Relaxed structures: HfTi3C2As2

Films of HfTi3C2As2 with (11-20) faces were cut to different thicknesses. Each has the bulk's composition, and bare surfaces. The in-plane lattice was held at the bulk's, and all atoms relaxed.

HfTi3C2As2 (P3m1), relaxed in PBEsol:
{"group": "P3m1", "cell": {"a": 3.212, "c": 12.135}, "sites": [["As", "1a", 0, 0, 0.6526], ["As", "1b", "1/3", "2/3", 0.1663], ["C", "1c", "2/3", "1/3", 0.4091], ["C", "1c", "2/3", "1/3", 0.896], ["Hf", "1a", 0, 0, 0.0002], ["Ti", "1a", 0, 0, 0.3176], ["Ti", "1b", "1/3", "2/3", 0.5012], ["Ti", "1b", "1/3", "2/3", 0.8043]]}

The (11-20) surface of HfTi3C2As2 (P3m1), 4.8 Å film, relaxed in r2SCAN:
24
Lattice="11.9697 0 0 0 5.6797 0 0 0 16.2108" pbc="T T F"
As 9.994 1.314 6.125
As 4.166 2.453 6.164
Hf 0.102 2.952 6.451
Ti 2.263 0.843 6.586
Ti 6.051 0.808 6.604
Ti 8.114 2.934 6.607
C 7.088 4.714 6.701
C 1.21 4.779 6.659
Hf 11.797 0.065 8.105
C 1.171 1.942 8.105
C 7.083 1.873 8.105
Ti 2.386 3.832 8.105
Ti 5.856 3.776 8.105
As 10.054 3.768 8.105
Ti 8.306 5.643 8.105
As 4.141 5.661 8.105
C 7.088 4.714 9.509
Ti 2.263 0.843 9.625
Ti 6.051 0.808 9.607
Ti 8.114 2.934 9.604
C 1.21 4.779 9.552
Hf 0.102 2.952 9.76
As 4.166 2.453 10.047
As 9.994 1.314 10.086

The (11-20) surface of HfTi3C2As2 (P3m1), 4.8 Å film, relaxed in PBEsol:
24
Lattice="12.1341 0 0 0 5.5626 0 0 0 16.2108" pbc="T T F"
As 10.129 1.281 6.258
As 4.214 2.422 6.324
Hf 0.115 2.875 6.469
Ti 2.272 0.83 6.599
Ti 6.151 0.802 6.616
Ti 8.204 2.875 6.615
C 1.236 4.674 6.649
C 7.187 4.625 6.69
As 4.198 0.025 8.105
Hf 11.979 0.047 8.105
C 7.182 1.84 8.105
C 1.197 1.888 8.105
As 10.184 3.648 8.105
Ti 2.417 3.732 8.105
Ti 5.955 3.694 8.105
Ti 8.41 5.547 8.105
C 7.187 4.625 9.52
Ti 2.272 0.83 9.612
Ti 6.151 0.802 9.595
Ti 8.204 2.875 9.596
C 1.236 4.674 9.562
Hf 0.115 2.875 9.741
As 4.214 2.422 9.887
As 10.129 1.281 9.953

The (11-20) surface of HfTi3C2As2 (P3m1), 6.4 Å film, relaxed in r2SCAN:
32
Lattice="11.9697 0 0 0 5.6797 0 0 0 17.8162" pbc="T T F"
As 9.993 1.205 6.109
As 4.158 2.548 6.176
Hf 0.038 2.961 6.455
Ti 2.346 0.839 6.646
Ti 8.176 2.939 6.633
C 1.237 4.764 6.635
Ti 5.976 0.806 6.663
C 7.084 4.725 6.712
Ti 8.268 0.028 8.049
Hf 11.854 0.084 8.004
C 1.169 1.939 8.027
Ti 5.912 3.728 8.045
Ti 2.359 3.768 8.033
As 10.03 3.833 7.979
C 7.098 1.877 8.06
As 4.139 5.606 8.089
As 4.139 2.766 9.727
Ti 2.359 0.928 9.783
Ti 5.912 0.888 9.772
As 10.03 0.993 9.837
Ti 8.268 2.868 9.767
Hf 11.854 2.923 9.812
C 7.098 4.717 9.756
C 1.169 4.779 9.79
C 7.084 1.885 11.104
Ti 8.176 0.099 11.183
C 1.237 1.924 11.181
Ti 5.976 3.646 11.153
Ti 2.346 3.679 11.17
Hf 0.038 0.121 11.361
As 4.158 5.388 11.641
As 9.993 4.045 11.707

The (11-20) surface of HfTi3C2As2 (P3m1), 6.4 Å film, relaxed in PBEsol:
32
Lattice="12.1341 0 0 0 5.5626 0 0 0 17.8162" pbc="T T F"
As 10.123 1.207 6.304
As 4.212 2.507 6.367
Hf 0.097 2.872 6.461
Ti 2.332 0.825 6.643
Ti 8.226 2.878 6.633
C 1.26 4.66 6.635
Ti 6.097 0.808 6.668
C 7.181 4.638 6.716
Hf 12.041 0.05 8.044
As 10.163 3.695 7.966
Ti 8.363 0.022 8.083
C 7.191 1.844 8.093
C 1.201 1.885 8.061
Ti 2.377 3.696 8.072
Ti 6.01 3.67 8.085
As 4.196 5.537 8.077
Ti 2.377 0.914 9.744
Ti 6.01 0.889 9.731
As 4.196 2.756 9.739
Ti 8.363 2.803 9.733
C 7.191 4.625 9.723
Hf 12.041 2.831 9.772
C 1.201 4.667 9.755
As 10.163 0.914 9.85
C 7.181 1.856 11.101
Ti 6.097 3.589 11.148
Ti 8.226 0.096 11.183
C 1.26 1.879 11.182
Ti 2.332 3.606 11.173
Hf 0.097 0.09 11.356
As 4.212 5.288 11.449
As 10.123 3.989 11.513

The (11-20) surface of HfTi3C2As2 (P3m1), 8.0 Å film, relaxed in r2SCAN:
40
Lattice="11.9697 0 0 0 5.6797 0 0 0 19.4216" pbc="T T F"
As 9.984 1.26 6.048
As 4.172 2.518 6.106
Hf 0.07 2.95 6.419
Ti 2.365 0.832 6.619
Ti 8.148 2.936 6.612
C 1.25 4.759 6.607
Ti 5.976 0.813 6.659
C 7.07 4.722 6.712
Hf 11.854 0.059 7.992
C 1.186 1.925 8.004
As 10.032 3.794 7.966
C 7.092 1.883 8.069
Ti 2.366 3.792 8.064
Ti 5.906 3.758 8.094
As 4.141 5.635 8.098
Ti 8.269 5.674 8.07
Ti 2.283 0.943 9.711
Ti 5.994 0.922 9.711
As 9.996 1 9.711
As 4.122 2.783 9.711
Ti 8.209 2.849 9.711
Hf 11.943 2.878 9.711
C 7.107 4.725 9.711
C 1.161 4.769 9.711
Ti 5.906 3.758 11.327
As 4.141 5.635 11.324
Hf 11.854 0.059 11.43
C 1.186 1.925 11.418
C 7.092 1.883 11.352
Ti 2.366 3.792 11.358
Ti 8.269 5.674 11.351
As 10.032 3.794 11.456
C 7.07 4.722 12.71
Ti 2.365 0.832 12.802
Ti 5.976 0.813 12.763
Ti 8.148 2.936 12.809
C 1.25 4.759 12.814
Hf 0.07 2.95 13.003
As 4.172 2.518 13.316
As 9.984 1.26 13.374

The (11-20) surface of HfTi3C2As2 (P3m1), 8.0 Å film, relaxed in PBEsol:
40
Lattice="12.1341 0 0 0 5.5626 0 0 0 19.4216" pbc="T T F"
As 10.119 1.303 6.26
As 4.227 2.502 6.312
Hf 0.153 2.865 6.43
Ti 2.368 0.827 6.639
Ti 8.172 2.878 6.616
C 1.289 4.662 6.625
Ti 6.072 0.816 6.687
C 7.152 4.637 6.726
As 10.165 3.651 7.949
Hf 12.04 0.028 8.016
C 1.22 1.872 8.045
C 7.182 1.843 8.107
Ti 2.398 3.707 8.098
Ti 5.991 3.683 8.129
As 4.196 5.556 8.124
Ti 8.365 5.555 8.084
Ti 2.298 0.914 9.711
Ti 6.094 0.894 9.711
As 10.134 0.926 9.711
As 4.181 2.741 9.711
Ti 8.302 2.781 9.711
Hf 12.117 2.8 9.711
C 7.208 4.625 9.711
C 1.188 4.661 9.711
C 7.182 1.843 11.315
Ti 2.398 3.707 11.324
Ti 5.991 3.683 11.292
As 4.196 5.556 11.297
Ti 8.365 5.555 11.338
Hf 12.04 0.028 11.405
C 1.22 1.872 11.376
As 10.165 3.651 11.472
Ti 6.072 0.816 12.735
C 7.152 4.637 12.695
Ti 2.368 0.827 12.782
Ti 8.172 2.878 12.806
C 1.289 4.662 12.797
Hf 0.153 2.865 12.991
As 4.227 2.502 13.11
As 10.119 1.303 13.161
